Relaxed structures: CuInTe2

Films of CuInTe2 with (100) faces were cut to different thicknesses. Each has the bulk's composition, and bare surfaces. Indices refer to the conventional cell of the ordered crystal (Pmn21). The in-plane lattice was held at the bulk's, and all atoms relaxed.

The (100) surface of CuInTe2 (Pmn21), 4.4 Å film, relaxed in r2SCAN:
8
Lattice="8.8718 0 0 0 6.2099 0 0 0 15.1937" pbc="T T F"
Te 0.753 1.64 6.217
Te 5.637 1.768 6.359
In 3.081 2.618 7.18
Cu 7.705 2.909 7.315
Cu 1.167 6.014 7.879
In 5.791 5.723 8.014
Te 3.235 4.873 8.835
Te 8.119 4.745 8.976

The (100) surface of CuInTe2 (Pmn21), 4.4 Å film, relaxed in PBEsol:
8
Lattice="8.7971 0 0 0 6.1475 0 0 0 15.1937" pbc="T T F"
Te 0.608 1.691 6.202
Te 5.577 1.73 6.419
In 2.985 2.434 7.253
Cu 7.533 2.99 7.366
Cu 1.264 6.064 7.828
In 5.812 5.508 7.941
Te 3.22 4.804 8.775
Te 8.189 4.765 8.992

The (100) surface of CuInTe2 (Pmn21), 6.6 Å film, relaxed in r2SCAN:
12
Lattice="8.8718 0 0 0 6.2099 0 0 0 17.3873" pbc="T T F"
Te 0.92 1.4 6.291
Te 5.711 1.567 6.332
In 3.227 2.671 6.888
Cu 7.827 2.712 7.211
Cu 0.966 0.516 8.694
Te 8.04 4.731 8.694
Te 3.097 4.876 8.694
In 5.702 6.191 8.694
Cu 7.827 2.712 10.177
In 3.227 2.671 10.499
Te 0.92 1.4 11.097
Te 5.711 1.567 11.055

The (100) surface of CuInTe2 (Pmn21), 6.6 Å film, relaxed in PBEsol:
12
Lattice="8.7971 0 0 0 6.1475 0 0 0 17.3873" pbc="T T F"
Te 0.917 1.363 6.283
Te 5.691 1.559 6.361
In 3.208 2.633 6.952
Cu 7.795 2.644 7.285
Cu 0.92 0.608 8.694
Te 7.99 4.701 8.694
Te 2.978 4.873 8.694
In 5.614 6.103 8.694
Cu 7.795 2.644 10.102
In 3.208 2.633 10.435
Te 5.691 1.559 11.026
Te 0.917 1.363 11.105

The (100) surface of CuInTe2 (Pmn21), 8.8 Å film, relaxed in r2SCAN:
16
Lattice="8.8718 0 0 0 6.2099 0 0 0 19.581" pbc="T T F"
Te 5.583 1.606 6.248
Te 0.782 1.382 6.255
In 3.076 2.575 7.028
Cu 7.7 2.716 7.135
Cu 0.983 0.221 8.545
In 5.71 6.149 8.505
Te 3.131 4.831 8.747
Te 7.97 4.601 8.775
Te 0.902 1.496 10.806
Te 5.74 1.726 10.834
Cu 7.889 3.326 11.036
In 3.162 3.044 11.076
Cu 1.172 5.821 12.446
In 5.796 5.679 12.553
Te 8.09 4.487 13.326
Te 3.289 4.711 13.333

The (100) surface of CuInTe2 (Pmn21), 8.8 Å film, relaxed in PBEsol:
16
Lattice="8.7971 0 0 0 6.1475 0 0 0 19.581" pbc="T T F"
Te 0.703 1.357 6.263
Te 5.505 1.604 6.273
In 2.992 2.503 7.114
Cu 7.589 2.693 7.177
Cu 0.995 0.239 8.537
In 5.662 6.084 8.51
Te 7.93 4.557 8.8
Te 3.081 4.802 8.766
Te 0.867 1.483 10.781
Te 5.717 1.728 10.815
Cu 7.802 3.312 11.044
In 3.135 3.011 11.071
Cu 1.208 5.767 12.404
In 5.805 5.577 12.467
Te 8.094 4.431 13.318
Te 3.292 4.678 13.308

The (100) surface of CuInTe2 (Pmn21), 11.0 Å film, relaxed in r2SCAN:
20
Lattice="8.8718 0 0 0 6.2099 0 0 0 21.7747" pbc="T T F"
Te 0.847 1.341 6.279
Te 5.663 1.529 6.274
In 3.161 2.55 6.951
Cu 7.76 2.69 7.11
Cu 1.015 0.218 8.593
Te 3.165 4.835 8.645
In 5.765 6.127 8.594
Te 8.032 4.578 8.728
Te 0.974 1.431 10.887
Te 5.737 1.7 10.887
In 3.201 3.048 10.887
Cu 7.93 3.182 10.887
Te 8.032 4.578 13.046
Te 3.165 4.835 13.13
Cu 1.015 0.218 13.182
In 5.765 6.127 13.181
Cu 7.76 2.69 14.664
In 3.161 2.55 14.824
Te 0.847 1.341 15.496
Te 5.663 1.529 15.5

The (100) surface of CuInTe2 (Pmn21), 11.0 Å film, relaxed in PBEsol:
20
Lattice="8.7971 0 0 0 6.1475 0 0 0 21.7747" pbc="T T F"
Te 0.801 1.31 6.309
Te 5.614 1.515 6.305
In 3.113 2.496 7.023
Cu 7.675 2.663 7.155
Cu 1.029 0.23 8.608
In 5.726 6.064 8.619
Te 3.124 4.808 8.662
Te 8 4.531 8.754
Te 0.963 1.409 10.887
Te 5.72 1.704 10.887
In 3.188 3.024 10.887
Cu 7.875 3.153 10.887
Te 8 4.531 13.021
Te 3.124 4.808 13.113
Cu 1.029 0.23 13.166
In 5.726 6.064 13.156
Cu 7.675 2.663 14.62
In 3.113 2.496 14.751
Te 0.801 1.31 15.466
Te 5.614 1.515 15.469
